Relaxed structures: Nb3B2

In Nb3B2, one B atom in 12 was replaced by S, Se or Br. All runs used one cell of 30 atoms, in which the atoms and the lattice relaxed.

Nb3B2 (P4/mbm), relaxed in r2SCAN+D3(BJ):
{"group": "P4/mbm", "cell": {"a": 6.178, "c": 3.279}, "sites": [["B", "4g", 0.1054, 0.3946, 0], ["Nb", "2a", 0, 0, 0], ["Nb", "4h", 0.1786, 0.6786, 0.5]]}

S substituting for B in Nb3B2 (P4/mbm), 1 in 12, relaxed in r2SCAN:
{"group": "Amm2", "cell": {"a": 9.952, "b": 8.786, "c": 8.843}, "sites": [["B", "2a", 0, 0, 0.1289], ["B", "4c", 0.3347, 0, 0.1062], ["B", "4c", 0.3351, 0, 0.8941], ["B", "4d", 0, 0.1054, 0.4989], ["B", "8f", 0.3349, 0.1068, 0.4995], ["Nb", "2b", 0.5, 0, 0.3213], ["Nb", "2b", 0.5, 0, 0.6778], ["Nb", "4c", 0.1689, 0, 0.3238], ["Nb", "4c", 0.1717, 0, 0.6704], ["Nb", "4d", 0, 0.2467, 0.2476], ["Nb", "4e", 0.5, 0.1777, 0.0002], ["Nb", "8f", 0.1708, 0.1802, 0.0019], ["Nb", "8f", 0.3346, 0.25, 0.2501], ["S", "2a", 0, 0, 0.8836]]}

S substituting for B in Nb3B2 (P4/mbm), 1 in 12, relaxed in PBEsol:
{"group": "Amm2", "cell": {"a": 9.871, "b": 8.729, "c": 8.783}, "sites": [["B", "2a", 0, 0, 0.128], ["B", "4c", 0.3347, 0, 0.1067], ["B", "4c", 0.3352, 0, 0.8936], ["B", "4d", 0, 0.1059, 0.4989], ["B", "8f", 0.335, 0.1072, 0.4995], ["Nb", "2b", 0.5, 0, 0.3212], ["Nb", "2b", 0.5, 0, 0.678], ["Nb", "4c", 0.1689, 0, 0.3237], ["Nb", "4c", 0.1714, 0, 0.6709], ["Nb", "4d", 0, 0.2468, 0.2477], ["Nb", "4e", 0.5, 0.178, 0.0001], ["Nb", "8f", 0.1706, 0.1801, 0.0018], ["Nb", "8f", 0.3345, 0.2499, 0.2502], ["S", "2a", 0, 0, 0.8836]]}

S substituting for B in Nb3B2 (P4/mbm), 1 in 12, relaxed in r2SCAN+D3(BJ):
{"group": "Amm2", "cell": {"a": 9.901, "b": 8.747, "c": 8.801}, "sites": [["B", "2a", 0, 0, 0.1279], ["B", "4c", 0.3347, 0, 0.1063], ["B", "4c", 0.3351, 0, 0.894], ["B", "4d", 0, 0.1055, 0.4989], ["B", "8f", 0.3349, 0.1068, 0.4995], ["Nb", "2b", 0.5, 0, 0.3211], ["Nb", "2b", 0.5, 0, 0.678], ["Nb", "4c", 0.1688, 0, 0.3236], ["Nb", "4c", 0.1716, 0, 0.6708], ["Nb", "4d", 0, 0.2467, 0.2477], ["Nb", "4e", 0.5, 0.178, 0.0002], ["Nb", "8f", 0.1707, 0.1805, 0.0019], ["Nb", "8f", 0.3345, 0.2499, 0.2502], ["S", "2a", 0, 0, 0.8841]]}

S substituting for B in Nb3B2 (P4/mbm), 1 in 12, relaxed in HISS:
{"group": "Amm2", "cell": {"a": 9.903, "b": 8.725, "c": 8.785}, "sites": [["B", "2a", 0, 0, 0.1285], ["B", "4c", 0.3347, 0, 0.107], ["B", "4c", 0.335, 0, 0.8932], ["B", "4d", 0, 0.106, 0.4989], ["B", "8f", 0.3347, 0.1075, 0.4995], ["Nb", "2b", 0.5, 0, 0.3218], ["Nb", "2b", 0.5, 0, 0.6771], ["Nb", "4c", 0.1686, 0, 0.3242], ["Nb", "4c", 0.1712, 0, 0.6706], ["Nb", "4d", 0, 0.2471, 0.2478], ["Nb", "4e", 0.5, 0.1771, 0.0002], ["Nb", "8f", 0.1703, 0.1792, 0.0017], ["Nb", "8f", 0.3346, 0.25, 0.7501], ["S", "2a", 0, 0, 0.8836]]}

S substituting for B in Nb3B2 (P4/mbm), 1 in 12, relaxed in HSE06:
{"group": "Amm2", "cell": {"a": 9.912, "b": 8.744, "c": 8.802}, "sites": [["B", "2a", 0, 0, 0.1288], ["B", "4c", 0.3347, 0, 0.1069], ["B", "4c", 0.3351, 0, 0.8933], ["B", "4d", 0, 0.1059, 0.4989], ["B", "8f", 0.3348, 0.1074, 0.4995], ["Nb", "2b", 0.5, 0, 0.3216], ["Nb", "2b", 0.5, 0, 0.6774], ["Nb", "4c", 0.1688, 0, 0.3241], ["Nb", "4c", 0.1713, 0, 0.6706], ["Nb", "4d", 0, 0.247, 0.2477], ["Nb", "4e", 0.5, 0.1774, 0.0002], ["Nb", "8f", 0.1704, 0.1794, 0.0018], ["Nb", "8f", 0.3346, 0.25, 0.2501], ["S", "2a", 0, 0, 0.8834]]}

Se substituting for B in Nb3B2 (P4/mbm), 1 in 12, relaxed in r2SCAN:
{"group": "Amm2", "cell": {"a": 9.99, "b": 8.829, "c": 8.873}, "sites": [["B", "2a", 0, 0, 0.1337], ["B", "4c", 0.3352, 0, 0.1063], ["B", "4c", 0.3356, 0, 0.8942], ["B", "4d", 0, 0.1053, 0.4989], ["B", "8f", 0.3362, 0.1067, 0.499], ["Nb", "2b", 0.5, 0, 0.3211], ["Nb", "2b", 0.5, 0, 0.678], ["Nb", "4c", 0.1699, 0, 0.3236], ["Nb", "4c", 0.1746, 0, 0.6668], ["Nb", "4d", 0, 0.2438, 0.2463], ["Nb", "4e", 0.5, 0.1777, 0.0002], ["Nb", "8f", 0.1739, 0.1835, 0.0035], ["Nb", "8f", 0.3354, 0.25, 0.7504], ["Se", "2a", 0, 0, 0.8833]]}

Se substituting for B in Nb3B2 (P4/mbm), 1 in 12, relaxed in PBEsol:
{"group": "Amm2", "cell": {"a": 9.909, "b": 8.771, "c": 8.814}, "sites": [["B", "2a", 0, 0, 0.1331], ["B", "4c", 0.3352, 0, 0.1068], ["B", "4c", 0.3355, 0, 0.8937], ["B", "4d", 0, 0.1058, 0.4988], ["B", "8f", 0.3364, 0.1071, 0.499], ["Nb", "2b", 0.5, 0, 0.3209], ["Nb", "2b", 0.5, 0, 0.6782], ["Nb", "4c", 0.17, 0, 0.3236], ["Nb", "4c", 0.1744, 0, 0.667], ["Nb", "4d", 0, 0.2439, 0.2464], ["Nb", "4e", 0.5, 0.1778, 0.0001], ["Nb", "8f", 0.1738, 0.1834, 0.0035], ["Nb", "8f", 0.3353, 0.25, 0.2504], ["Se", "2a", 0, 0, 0.8832]]}

Se substituting for B in Nb3B2 (P4/mbm), 1 in 12, relaxed in r2SCAN+D3(BJ):
{"group": "Amm2", "cell": {"a": 9.938, "b": 8.789, "c": 8.833}, "sites": [["B", "2a", 0, 0, 0.1329], ["B", "4c", 0.3352, 0, 0.1064], ["B", "4c", 0.3355, 0, 0.8941], ["B", "4d", 0, 0.1054, 0.4988], ["B", "8f", 0.3363, 0.1067, 0.499], ["Nb", "2b", 0.5, 0, 0.3208], ["Nb", "2b", 0.5, 0, 0.6782], ["Nb", "4c", 0.1699, 0, 0.3235], ["Nb", "4c", 0.1744, 0, 0.6671], ["Nb", "4d", 0, 0.2438, 0.2463], ["Nb", "4e", 0.5, 0.1778, 0.0002], ["Nb", "8f", 0.1738, 0.1837, 0.0035], ["Nb", "8f", 0.3353, 0.25, 0.7504], ["Se", "2a", 0, 0, 0.8836]]}

Se substituting for B in Nb3B2 (P4/mbm), 1 in 12, relaxed in HISS:
{"group": "Amm2", "cell": {"a": 9.94, "b": 8.766, "c": 8.814}, "sites": [["B", "2a", 0, 0, 0.1329], ["B", "4c", 0.3351, 0, 0.1071], ["B", "4c", 0.3354, 0, 0.8934], ["B", "4d", 0, 0.1059, 0.4987], ["B", "8f", 0.3359, 0.1075, 0.4991], ["Nb", "2b", 0.5, 0, 0.3216], ["Nb", "2b", 0.5, 0, 0.6773], ["Nb", "4c", 0.1697, 0, 0.324], ["Nb", "4c", 0.174, 0, 0.667], ["Nb", "4d", 0, 0.2443, 0.2466], ["Nb", "4e", 0.5, 0.177, 0.0002], ["Nb", "8f", 0.1733, 0.1822, 0.0032], ["Nb", "8f", 0.3354, 0.2499, 0.7504], ["Se", "2a", 0, 0, 0.8832]]}

Se substituting for B in Nb3B2 (P4/mbm), 1 in 12, relaxed in HSE06:
{"group": "Amm2", "cell": {"a": 9.95, "b": 8.786, "c": 8.832}, "sites": [["B", "2a", 0, 0, 0.1333], ["B", "4c", 0.3352, 0, 0.107], ["B", "4c", 0.3355, 0, 0.8935], ["B", "4d", 0, 0.1058, 0.4988], ["B", "8f", 0.336, 0.1073, 0.4991], ["Nb", "2b", 0.5, 0, 0.3214], ["Nb", "2b", 0.5, 0, 0.6776], ["Nb", "4c", 0.1698, 0, 0.3239], ["Nb", "4c", 0.1742, 0, 0.667], ["Nb", "4d", 0, 0.2441, 0.2465], ["Nb", "4e", 0.5, 0.1773, 0.0002], ["Nb", "8f", 0.1735, 0.1826, 0.0034], ["Nb", "8f", 0.3354, 0.25, 0.7503], ["Se", "2a", 0, 0, 0.8831]]}

Br substituting for B in Nb3B2 (P4/mbm), 1 in 12, relaxed in r2SCAN:
{"group": "Amm2", "cell": {"a": 10.004, "b": 8.833, "c": 8.895}, "sites": [["B", "2a", 0, 0, 0.1451], ["B", "4c", 0.3352, 0, 0.8939], ["B", "4c", 0.3357, 0, 0.1065], ["B", "4d", 0, 0.105, 0.4996], ["B", "8f", 0.3372, 0.1076, 0.4985], ["Br", "2a", 0, 0, 0.8762], ["Nb", "2b", 0.5, 0, 0.3204], ["Nb", "2b", 0.5, 0, 0.6776], ["Nb", "4c", 0.1709, 0, 0.3253], ["Nb", "4c", 0.1777, 0, 0.664], ["Nb", "4d", 0, 0.2426, 0.2451], ["Nb", "4e", 0.5, 0.1773, 0.9999], ["Nb", "8f", 0.1752, 0.1847, 0.0045], ["Nb", "8f", 0.3355, 0.2499, 0.75]]}

Br substituting for B in Nb3B2 (P4/mbm), 1 in 12, relaxed in PBEsol:
{"group": "Amm2", "cell": {"a": 9.921, "b": 8.772, "c": 8.833}, "sites": [["B", "2a", 0, 0, 0.1433], ["B", "4c", 0.3352, 0, 0.8934], ["B", "4c", 0.3356, 0, 0.1069], ["B", "4d", 0, 0.1056, 0.4993], ["B", "8f", 0.3372, 0.1079, 0.4986], ["Br", "2a", 0, 0, 0.8769], ["Nb", "2b", 0.5, 0, 0.3202], ["Nb", "2b", 0.5, 0, 0.6779], ["Nb", "4c", 0.1708, 0, 0.3252], ["Nb", "4c", 0.177, 0, 0.6647], ["Nb", "4d", 0, 0.2429, 0.2453], ["Nb", "4e", 0.5, 0.1775, 0.9999], ["Nb", "8f", 0.1748, 0.1843, 0.0044], ["Nb", "8f", 0.3354, 0.25, 0.2501]]}

Br substituting for B in Nb3B2 (P4/mbm), 1 in 12, relaxed in r2SCAN+D3(BJ):
{"group": "Amm2", "cell": {"a": 9.955, "b": 8.791, "c": 8.852}, "sites": [["B", "2a", 0, 0, 0.1439], ["B", "4c", 0.3351, 0, 0.8938], ["B", "4c", 0.3356, 0, 0.1065], ["B", "4d", 0, 0.1052, 0.4995], ["B", "8f", 0.3371, 0.1076, 0.4986], ["Br", "2a", 0, 0, 0.8769], ["Nb", "2b", 0.5, 0, 0.3202], ["Nb", "2b", 0.5, 0, 0.6778], ["Nb", "4c", 0.1709, 0, 0.3251], ["Nb", "4c", 0.1774, 0, 0.6644], ["Nb", "4d", 0, 0.2428, 0.2452], ["Nb", "4e", 0.5, 0.1775, 0], ["Nb", "8f", 0.175, 0.1847, 0.0044], ["Nb", "8f", 0.3355, 0.2499, 0.7501]]}

Br substituting for B in Nb3B2 (P4/mbm), 1 in 12, relaxed in HISS:
{"group": "Amm2", "cell": {"a": 9.953, "b": 8.767, "c": 8.834}, "sites": [["B", "2a", 0, 0, 0.144], ["B", "4c", 0.3351, 0, 0.8928], ["B", "4c", 0.3356, 0, 0.1075], ["B", "4d", 0, 0.1057, 0.4994], ["B", "8f", 0.3367, 0.1084, 0.4987], ["Br", "2a", 0, 0, 0.8769], ["Nb", "2b", 0.5, 0, 0.3212], ["Nb", "2b", 0.5, 0, 0.6767], ["Nb", "4c", 0.1705, 0, 0.3257], ["Nb", "4c", 0.1767, 0, 0.6642], ["Nb", "4d", 0, 0.2433, 0.2454], ["Nb", "4e", 0.5, 0.1766, 0], ["Nb", "8f", 0.1743, 0.1828, 0.0041], ["Nb", "8f", 0.3356, 0.2498, 0.7501]]}

Br substituting for B in Nb3B2 (P4/mbm), 1 in 12, relaxed in HSE06:
{"group": "Amm2", "cell": {"a": 9.962, "b": 8.789, "c": 8.851}, "sites": [["B", "2a", 0, 0, 0.1442], ["B", "4c", 0.3352, 0, 0.893], ["B", "4c", 0.3357, 0, 0.1072], ["B", "4d", 0, 0.1056, 0.4994], ["B", "8f", 0.3368, 0.1082, 0.4987], ["Br", "2a", 0, 0, 0.8765], ["Nb", "2b", 0.5, 0, 0.3208], ["Nb", "2b", 0.5, 0, 0.6771], ["Nb", "4c", 0.1706, 0, 0.3256], ["Nb", "4c", 0.177, 0, 0.6643], ["Nb", "4d", 0, 0.2431, 0.2453], ["Nb", "4e", 0.5, 0.177, 0], ["Nb", "8f", 0.1745, 0.1835, 0.0042], ["Nb", "8f", 0.3355, 0.2499, 0.75]]}
